Tetragonal Mg5PrLu2 from first principles

Mg5PrLu2 was built from Mg5LaY2 (I4/mmm) by replacing La by Pr, then replacing Y by Lu.

PBEsol: plane-wave DFT (VASP), gave the structure
PET-OMat-S: machine-learned potential, relaxed for itself
mBEEF: meta-GGA DFT (VASP), relaxed for itself

Computing times, on virtual CPUs of a shared AMD EPYC server
Method | k-points | One run
PBEsol (VASP) | 7×7×7 | 2.8 min on 16 CPUs
mBEEF (VASP) | 7×7×7 | 5.1 min on 16 CPUs
PET-OMat-S | n/a | under 1 s on 1 CPU
One run is the wall time to compute the 8-atom cell from scratch, at fixed geometry with those k-points, plus any analysis of its bands, orbitals and charges, which differs between methods.

PBEsol: Without U the 4f levels lie too near the Fermi level. mBEEF: Without U the 4f levels lie too near the Fermi level. mBEEF is a meta-GGA that was fitted to molecules, solids and adsorption together. The density of states is a broadened average over interpolated bands, and can be 20% or more from the value at the Fermi level itself. The spins were started parallel, and another order may lie lower. A review of the runs doubts the density of states, spin moment per atom and formation energy from PBEsol (VASP), as the run may have ended in a false, metastable or unconverged electronic or spin state.

{"space_group": "I4/mmm (No. 139)", "abc_angstrom": [5.22, 5.22, 14.678], "angles": [90, 90, 90], "sites": [["Mg", "2b", 0, 0, 0.5], ["Mg", "8g", 0, 0.5, 0.1247], ["Lu", "4e", 0, 0, 0.2567], ["Pr", "2a", 0, 0, 0]]}

At 0 K, PET-OMat-S finds no imaginary vibration in a supercell of 64 atoms.

Property | PBEsol | PET-OMat-S | mBEEF
Formation energy (eV/atom) | 0.004 | −0.063 | −0.091
Spin moment per atom (μB) | 0.32 | n/a | 0.33
Volume per atom (Å³) | 25.00 | 26.06 | 25.65
Bulk modulus (GPa) | n/a | 39 | n/a
Density of states at E_F (states/eV per atom) | 2.45 | n/a | 0.89

It has no band gap in PBEsol, and the states at the Fermi level are mainly Pr f. With 10×10×10 k-points in place of 7×7×7, PBEsol gives a density of states at E_F of 1.68 states/eV per atom.